Relaxed structures: SeS2

In SeS2, a fraction x of the Se atoms was replaced by Nb. Every composition used one cell of 12 atoms with 4 of these sites, and the atoms and the lattice relaxed.

SeS2 (C2), relaxed in r2SCAN+D3(BJ) (our DFT code):
{"group": "C2", "cell": {"a": 7.733, "b": 4.321, "c": 4.604, "beta": 90.9}, "sites": [["S", "4c", 0.0948, 0.309, 0.3459], ["Se", "2a", 0, 0.9848, 0]]}

SeS2 (C2), relaxed in rVV10 (our DFT code):
{"group": "C2", "cell": {"a": 7.627, "b": 4.132, "c": 4.733, "beta": 90.36}, "sites": [["S", "4c", 0.0987, 0.6837, 0.6551], ["Se", "2a", 0, 0.0297, 0]]}

SeS2 (C2), relaxed in HSE06+D3(BJ) (our DFT code):
{"group": "C2", "cell": {"a": 7.625, "b": 4.25, "c": 4.545, "beta": 90.58}, "sites": [["S", "4c", 0.0964, 0.3101, 0.3448], ["Se", "2a", 0, 0.9825, 0]]}

SeS2 (C2), relaxed in rev-vdW-DF2 (CP2K) (doubtful: it relaxed to a cell whose proportions differ from the given one's by over 8%):
{"group": "C2", "cell": {"a": 7.463, "b": 4.064, "c": 4.731, "beta": 90.19}, "sites": [["S", "4c", 0.1005, 0.6809, 0.6541], ["Se", "2a", 0, 0.0354, 0]]}

NbSe3S8 (C2), unstable to distortion according to a learned potential, relaxed in rVV10 (our DFT code):
{"group": "C2", "cell": {"a": 9.542, "b": 7.869, "c": 7.332, "beta": 93.71}, "sites": [["Nb", "2a", 0, 0.9008, 0], ["S", "4c", 0.1049, 0.945, 0.3073], ["S", "4c", 0.1251, 0.438, 0.3255], ["S", "4c", 0.1625, 0.6629, 0.8978], ["S", "4c", 0.1644, 0.1341, 0.9063], ["Se", "2a", 0, 0.4153, 0], ["Se", "2b", 0, 0.2703, 0.5], ["Se", "2b", 0, 0.7592, 0.5]]}

NbSe3S8 (C2), unstable to distortion according to a learned potential, relaxed in HSE06+D3(BJ) (our DFT code):
{"group": "C2", "cell": {"a": 9.335, "b": 7.618, "c": 7.077, "beta": 94.58}, "sites": [["Nb", "2a", 0, 0.8952, 0], ["S", "4c", 0.107, 0.9527, 0.3101], ["S", "4c", 0.126, 0.4466, 0.3259], ["S", "4c", 0.1579, 0.6444, 0.8977], ["S", "4c", 0.1644, 0.1277, 0.9082], ["Se", "2a", 0, 0.4206, 0], ["Se", "2b", 0, 0.2775, 0.5], ["Se", "2b", 0, 0.7695, 0.5]]}

NbSeS4 (C2/c), unstable to distortion according to a learned potential, relaxed in rVV10 (our DFT code):
{"group": "C2/c", "cell": {"a": 11.252, "b": 7.409, "c": 6.7, "beta": 90.33}, "sites": [["Nb", "4e", 0, 0.4214, 0.75], ["S", "8f", 0.1253, 0.1413, 0.6293], ["S", "8f", 0.1284, 0.3945, 0.0599], ["Se", "4e", 0, 0.0602, 0.25]]}

NbSeS4 (C2/c), unstable to distortion according to a learned potential, relaxed in HSE06+D3(BJ) (our DFT code):
{"group": "C2/c", "cell": {"a": 10.964, "b": 7.176, "c": 6.502, "beta": 90.77}, "sites": [["Nb", "4e", 0, 0.4201, 0.75], ["S", "8f", 0.1242, 0.1391, 0.6263], ["S", "8f", 0.1307, 0.3929, 0.0616], ["Se", "4e", 0, 0.0628, 0.25]]}

NbSeS4 (C2/c), unstable to distortion according to a learned potential, relaxed in rev-vdW-DF2 (CP2K):
{"group": "C2/c", "cell": {"a": 11.141, "b": 7.285, "c": 6.564, "beta": 90.39}, "sites": [["Nb", "4e", 0, 0.4194, 0.75], ["S", "8f", 0.1255, 0.1419, 0.6259], ["S", "8f", 0.1302, 0.3921, 0.0616], ["Se", "4e", 0, 0.0667, 0.25]]}

Nb3SeS8 (C2/m), relaxed in rVV10 (our DFT code):
{"group": "C2/m", "cell": {"a": 11.499, "b": 7.147, "c": 6.023, "beta": 90.18}, "sites": [["Nb", "2c", 0, 0, 0.5], ["Nb", "4g", 0, 0.2227, 0], ["S", "4i", 0.1216, 0.5, 0.1593], ["S", "4i", 0.137, 0, 0.1701], ["S", "8j", 0.1265, 0.2498, 0.6649], ["Se", "2d", 0, 0.5, 0.5]]}

Nb3SeS8 (C2/m), relaxed in HSE06+D3(BJ) (our DFT code):
{"group": "C2/m", "cell": {"a": 11.081, "b": 6.878, "c": 5.824, "beta": 90.14}, "sites": [["Nb", "2d", 0, 0.5, 0.5], ["Nb", "4g", 0, 0.2781, 0], ["S", "4i", 0.125, 0, 0.8373], ["S", "4i", 0.141, 0.5, 0.8288], ["S", "8j", 0.1297, 0.246, 0.3376], ["Se", "2c", 0, 0, 0.5]]}
